Relaxed structures: AuNiPdGe

Superlattices of AuNiPdGe and AuNiPdIn were built with (0001) interfaces. Each has n planes of Ge and then n of In, and n was varied. Indices refer to the conventional cell of the ordered crystal (P3m1). Each stands free: its atoms and lattice relaxed, so the two kinds of layer share one in-plane lattice. The two pure crystals are given unstrained, in the same structure.

Au2Ni2Pd2InGe (P3m1), 2 + 2 superlattice, unstable to distortion according to a learned potential, relaxed in PBEsol (Quantum ESPRESSO):
{"group": "P3m1", "cell": {"a": 2.899, "c": 33.481}, "sites": [["Au", "1c", "2/3", "1/3", 0.1879], ["Au", "1c", "2/3", "1/3", 0.4454], ["Au", "1c", "2/3", "1/3", 0.6878], ["Au", "1c", "2/3", "1/3", 0.9303], ["Ge", "1a", 0, 0, 0.5116], ["Ge", "1a", 0, 0, 0.7541], ["In", "1a", 0, 0, 0.0017], ["In", "1a", 0, 0, 0.2594], ["Ni", "1c", "2/3", "1/3", 0.0609], ["Ni", "1c", "2/3", "1/3", 0.3185], ["Ni", "1c", "2/3", "1/3", 0.5603], ["Ni", "1c", "2/3", "1/3", 0.8027], ["Pd", "1a", 0, 0, 0.1198], ["Pd", "1a", 0, 0, 0.3775], ["Pd", "1a", 0, 0, 0.6199], ["Pd", "1a", 0, 0, 0.8622]]}
